Relaxed structures: LiZn

In LiZn, every Li atom was replaced by Mg, Cd or Au. Each began in the structure of LiZn, and the atoms and the lattice relaxed within its symmetry.

MgZn (Fd-3m), unstable to distortion according to a learned potential, relaxed in PBEsol (Quantum ESPRESSO):
{"group": "Fd-3m", "origin": 2, "cell": {"a": 6.489}, "sites": [["Mg", "8a", 0.125, 0.125, 0.125], ["Zn", "8b", 0.125, 0.125, 0.625]]}

MgZn (Fd-3m), unstable to distortion according to a learned potential, relaxed in PBE (VASP):
{"group": "Fd-3m", "origin": 2, "cell": {"a": 6.605}, "sites": [["Mg", "8a", 0.125, 0.125, 0.125], ["Zn", "8b", 0.125, 0.125, 0.625]]}

MgZn (Fd-3m), unstable to distortion according to a learned potential, relaxed in r2SCAN (GPAW):
{"group": "Fd-3m", "origin": 2, "cell": {"a": 6.501}, "sites": [["Mg", "8a", 0.125, 0.125, 0.125], ["Zn", "8b", 0.125, 0.125, 0.625]]}

CdZn (Fd-3m), unstable to distortion according to a learned potential, relaxed in PBE (VASP):
{"group": "Fd-3m", "origin": 2, "cell": {"a": 6.807}, "sites": [["Cd", "8a", 0.125, 0.125, 0.125], ["Zn", "8b", 0.125, 0.125, 0.625]]}

CdZn (Fd-3m), unstable to distortion according to a learned potential, relaxed in r2SCAN (GPAW):
{"group": "Fd-3m", "origin": 2, "cell": {"a": 6.648}, "sites": [["Cd", "8a", 0.125, 0.125, 0.125], ["Zn", "8b", 0.125, 0.125, 0.625]]}

AuZn (Fd-3m), unstable to distortion according to a learned potential, relaxed in PBEsol (Quantum ESPRESSO):
{"group": "Fd-3m", "origin": 2, "cell": {"a": 6.294}, "sites": [["Au", "8a", 0.125, 0.125, 0.125], ["Zn", "8b", 0.125, 0.125, 0.625]]}

AuZn (Fd-3m), unstable to distortion according to a learned potential, relaxed in PBE (VASP):
{"group": "Fd-3m", "origin": 2, "cell": {"a": 6.418}, "sites": [["Au", "8a", 0.125, 0.125, 0.125], ["Zn", "8b", 0.125, 0.125, 0.625]]}

AuZn (Fd-3m), unstable to distortion according to a learned potential, relaxed in r2SCAN (GPAW):
{"group": "Fd-3m", "origin": 2, "cell": {"a": 6.365}, "sites": [["Au", "8a", 0.125, 0.125, 0.125], ["Zn", "8b", 0.125, 0.125, 0.625]]}

AuZn (Fd-3m), held on the lattice of LiZn, relaxed in PBEsol (Quantum ESPRESSO):
{"group": "Fd-3m", "origin": 2, "cell": {"a": 6.036}, "sites": [["Au", "8a", 0.125, 0.125, 0.125], ["Zn", "8b", 0.125, 0.125, 0.625]]}

AuZn (Fd-3m), held on the lattice of LiZn, relaxed in PBE (VASP):
{"group": "Fd-3m", "origin": 2, "cell": {"a": 6.17}, "sites": [["Au", "8a", 0.125, 0.125, 0.125], ["Zn", "8b", 0.125, 0.125, 0.625]]}

AuZn (Fd-3m), held on the lattice of LiZn, relaxed in r2SCAN (GPAW):
{"group": "Fd-3m", "origin": 2, "cell": {"a": 6.108}, "sites": [["Au", "8a", 0.125, 0.125, 0.125], ["Zn", "8b", 0.125, 0.125, 0.625]]}
